CoPtPdNi (Pm)

The starting structure is that of CoPt (P4/mmm), with 1/2 of the Co replaced by Ni and 1/2 of the Pt replaced by Pd in one ordered arrangement.

Method
We optimised the atoms and lattice with plane-wave PBEsol in VASP, keeping the symmetry. For comparison we relaxed it with the machine-learned potential PET-OMat-S.

Computing times, on virtual CPUs of a shared server
Method | k-points | One run
PBEsol (VASP) | 8×15×6 | 4.5 min on 12 CPUs
PET-OMat-S | n/a | under 1 s on 1 CPU
One run is the wall time to compute the 8-atom cell from scratch, at fixed geometry with those k-points, plus any analysis of its bands, orbitals and charges, which differs between methods.

The density of states is a broadened average over interpolated bands, and can be 20% or more from the value at the Fermi level itself. The spins were started parallel, and another order may lie lower.

Properties
Property | PBEsol | PET-OMat-S
Formation energy (eV/atom) | −0.023 | −0.035
Spin moment per atom (μB) | 0.82 | n/a
Volume per atom (Å³) | 12.76 | 13.29
Bulk modulus (GPa) | n/a | 166
Density of states at E_F (states/eV per atom) | 1.25 | n/a

It has no band gap in PBEsol, and the states at the Fermi level are mainly Co d and Ni d. The force field EAM disagrees on the bulk modulus, giving 208 GPa.

Stability
At 0 K, PET-OMat-S finds no imaginary vibration in a supercell of 64 atoms.

Structure
The crystal is monoclinic (Pm). Its primitive cell in extended XYZ format, in Å:
8
Lattice="5.3211 0 0 0 2.6595 0 -2.6513 0 7.215" pbc="T T T"
Co 0.008 0 7.205
Co -0.036 0 3.617
Ni 5.315 0 0.008
Ni 2.703 0 3.6
Pd 1.339 1.33 5.386
Pd 1.333 1.33 1.826
Pt -1.316 1.33 5.435
Pt 3.994 1.33 1.784